Relaxed structures: LaPdAs

In LaPdAs, a fraction x of the La atoms was replaced by Sr. Every composition used one cell of 12 atoms with 4 of these sites, and the atoms and the lattice relaxed.

LaPdAs (Cmcm), relaxed in r2SCAN (our DFT code):
{"group": "Cmcm", "cell": {"a": 4.406, "b": 7.633, "c": 8.009}, "sites": [["As", "4c", 0, 0.3333, 0.75], ["La", "4a", 0, 0, 0], ["Pd", "4c", 0, 0.3334, 0.25]]}

LaPdAs (Cmcm), relaxed in PBEsol (our DFT code):
{"group": "Cmcm", "cell": {"a": 4.36, "b": 7.556, "c": 7.889}, "sites": [["As", "4c", 0, 0.3333, 0.75], ["La", "4a", 0, 0, 0], ["Pd", "4c", 0, 0.3335, 0.25]]}

LaPdAs (Cmcm), relaxed in optPBE-vdW (VASP):
{"group": "Cmcm", "cell": {"a": 4.456, "b": 7.717, "c": 7.995}, "sites": [["As", "4c", 0, 0.3333, 0.75], ["La", "4a", 0, 0, 0], ["Pd", "4c", 0, 0.3333, 0.25]]}

LaPdAs (Cmcm), relaxed in HSE06 (our DFT code):
{"group": "Cmcm", "cell": {"a": 4.404, "b": 7.628, "c": 7.954}, "sites": [["As", "4c", 0, 0.3333, 0.75], ["La", "4a", 0, 0, 0], ["Pd", "4c", 0, 0.3333, 0.25]]}

SrLa3Pd4As4 (C2/m), relaxed in PBEsol (our DFT code):
{"group": "C2/m", "cell": {"a": 17.829, "b": 4.335, "c": 7.508, "beta": 114.88}, "sites": [["As", "4i", 0.1263, 0, 0.4605], ["As", "4i", 0.1303, 0.5, 0.9636], ["La", "2d", 0, 0.5, 0.5], ["La", "4i", 0.2494, 0, 0.2507], ["Pd", "4i", 0.1253, 0, 0.7909], ["Pd", "4i", 0.1262, 0.5, 0.2951], ["Sr", "2a", 0, 0, 0]]}

SrLa3Pd4As4 (C2/m), relaxed in HSE06 (our DFT code):
{"group": "C2/m", "cell": {"a": 18.008, "b": 4.374, "c": 7.578, "beta": 114.87}, "sites": [["As", "4i", 0.1261, 0, 0.4608], ["As", "4i", 0.1304, 0.5, 0.9634], ["La", "2d", 0, 0.5, 0.5], ["La", "4i", 0.2493, 0, 0.2502], ["Pd", "4i", 0.1257, 0, 0.7912], ["Pd", "4i", 0.1262, 0.5, 0.2952], ["Sr", "2a", 0, 0, 0]]}

SrLaPd2As2 (Imm2), relaxed in optPBE-vdW (VASP):
{"group": "Imm2", "cell": {"a": 4.39, "b": 16.848, "c": 7.632}, "sites": [["As", "2a", 0, 0, 0.3318], ["As", "2b", 0, 0.5, 0.3353], ["As", "4d", 0, 0.2527, 0.6659], ["La", "4d", 0, 0.1255, 0.9993], ["Pd", "2a", 0, 0, 0.6699], ["Pd", "2b", 0, 0.5, 0.6637], ["Pd", "4d", 0, 0.2508, 0.3337], ["Sr", "4d", 0, 0.3756, 0.0007]]}

SrLaPd2As2 (Imm2), relaxed in HSE06 (our DFT code):
{"group": "Imm2", "cell": {"a": 4.328, "b": 16.819, "c": 7.544}, "sites": [["As", "2a", 0, 0, 0.336], ["As", "2b", 0, 0.5, 0.3313], ["As", "4d", 0, 0.247, 0.6656], ["La", "4d", 0, 0.3744, 0.9995], ["Pd", "2a", 0, 0, 0.6635], ["Pd", "2b", 0, 0.5, 0.6694], ["Pd", "4d", 0, 0.2497, 0.3339], ["Sr", "4d", 0, 0.1244, 0.0008]]}

Sr3LaPd4As4 (C2/m), relaxed in PBEsol (our DFT code):
{"group": "C2/m", "cell": {"a": 18.722, "b": 4.267, "c": 7.408, "beta": 113.28}, "sites": [["As", "4i", 0.1192, 0, 0.4536], ["As", "4i", 0.1227, 0.5, 0.9561], ["La", "2d", 0, 0.5, 0.5], ["Pd", "4i", 0.1228, 0, 0.7885], ["Pd", "4i", 0.1249, 0.5, 0.2926], ["Sr", "2a", 0, 0, 0], ["Sr", "4i", 0.2499, 0, 0.25]]}

Sr3LaPd4As4 (C2/m), relaxed in HSE06 (our DFT code):
{"group": "C2/m", "cell": {"a": 18.926, "b": 4.303, "c": 7.476, "beta": 113.25}, "sites": [["As", "4i", 0.1198, 0, 0.4552], ["As", "4i", 0.1227, 0.5, 0.9554], ["La", "2d", 0, 0.5, 0.5], ["Pd", "4i", 0.1231, 0, 0.7886], ["Pd", "4i", 0.1239, 0.5, 0.2917], ["Sr", "2a", 0, 0, 0], ["Sr", "4i", 0.2496, 0, 0.2498]]}

SrPdAs (Cmcm), relaxed in r2SCAN (our DFT code):
{"group": "Cmcm", "cell": {"a": 4.29, "b": 7.4, "c": 8.968}, "sites": [["As", "4c", 0, 0.3333, 0.75], ["Pd", "4c", 0, 0.3327, 0.25], ["Sr", "4a", 0, 0, 0]]}

SrPdAs (Cmcm), relaxed in PBEsol (our DFT code):
{"group": "Cmcm", "cell": {"a": 4.252, "b": 7.338, "c": 8.877}, "sites": [["As", "4c", 0, 0.3333, 0.75], ["Pd", "4c", 0, 0.3327, 0.25], ["Sr", "4a", 0, 0, 0]]}

SrPdAs (Cmcm), relaxed in optPBE-vdW (VASP):
{"group": "Cmcm", "cell": {"a": 4.35, "b": 7.511, "c": 8.956}, "sites": [["As", "4c", 0, 0.3333, 0.75], ["Pd", "4c", 0, 0.3328, 0.25], ["Sr", "4a", 0, 0, 0]]}

SrPdAs (Cmcm), relaxed in HSE06 (our DFT code):
{"group": "Cmcm", "cell": {"a": 4.286, "b": 7.383, "c": 9.014}, "sites": [["As", "4c", 0, 0.3328, 0.75], ["Pd", "4c", 0, 0.3328, 0.25], ["Sr", "4a", 0, 0, 0]]}
